Relaxed structures: TiPtSe4

The amount of As in TiPtSe4 was varied, by putting it in place of one Se atom (next to 3 Ti) in cells of 24 and 6 atoms. In each cell the atoms and the lattice relaxed.

TiPtSe4 (P-3m1), relaxed in optB88-vdW (CP2K):
{"group": "P-3m1", "cell": {"a": 3.688, "c": 11.471}, "sites": [["Pt", "1a", 0, 0, 0], ["Se", "2d", "1/3", "2/3", 0.12], ["Se", "2d", "1/3", "2/3", 0.6302], ["Ti", "1b", 0, 0, 0.5]]}

As substituting for Se (next to 3 Ti) in TiPtSe4 (P-3m1), 6.25% As, relaxed in PBE+D3(BJ) (GPAW):
{"group": "P3m1", "cell": {"a": 7.272, "c": 10.718}, "sites": [["As", "1a", 0, 0, 0.3567], ["Pt", "1c", "2/3", "1/3", 0.0029], ["Pt", "3d", 0.1666, 0.3332, 0.0017], ["Se", "1a", 0, 0, 0.8753], ["Se", "1b", "1/3", "2/3", 0.1273], ["Se", "1b", "1/3", "2/3", 0.6357], ["Se", "3d", 0.3307, 0.1653, 0.1291], ["Se", "3d", 0.3336, 0.1668, 0.6369], ["Se", "3d", 0.5002, 0.0004, 0.8756], ["Se", "3d", 0.5006, 0.0011, 0.36], ["Ti", "1c", "2/3", "1/3", 0.498], ["Ti", "3d", 0.1648, 0.3295, 0.498]]}

As substituting for Se (next to 3 Ti) in TiPtSe4 (P-3m1), 6.25% As, relaxed in optB88-vdW (CP2K):
{"group": "P3m1", "cell": {"a": 7.389, "c": 11.284}, "sites": [["As", "1a", 0, 0, 0.3652], ["Pt", "1c", "2/3", "1/3", 0.0028], ["Pt", "3d", 0.1666, 0.3332, 0.0019], ["Se", "1a", 0, 0, 0.8802], ["Se", "1b", "1/3", "2/3", 0.123], ["Se", "1b", "1/3", "2/3", 0.6291], ["Se", "3d", 0.3316, 0.1658, 0.1241], ["Se", "3d", 0.3338, 0.1669, 0.6298], ["Se", "3d", 0.5001, 0.0003, 0.8804], ["Se", "3d", 0.5006, 0.0012, 0.3668], ["Ti", "1c", "2/3", "1/3", 0.4972], ["Ti", "3d", 0.1646, 0.3292, 0.4978]]}

As substituting for Se (next to 3 Ti) in TiPtSe4 (P-3m1), 25% As, relaxed in PBE+D3(BJ) (GPAW):
6
Lattice="3.6053 0 0 -1.8027 3.1223 0 0 0 10.6211" pbc="T T T"
Pt 0 0 0.072
Se 0 2.082 1.48
As 1.803 1.041 3.697
Ti 0 0 5.257
Se 0 2.082 6.725
Se 1.803 1.041 9.322

As substituting for Se (next to 3 Ti) in TiPtSe4 (P-3m1), 25% As, relaxed in optB88-vdW (CP2K):
6
Lattice="3.6846 0 0 -1.8423 3.191 0 0 0 11.0877" pbc="T T T"
Pt 0 0 0.076
Se 0 2.127 1.474
As 1.842 1.064 3.951
Ti 0 0 5.488
Se 0 2.127 6.944
Se 1.842 1.064 9.786
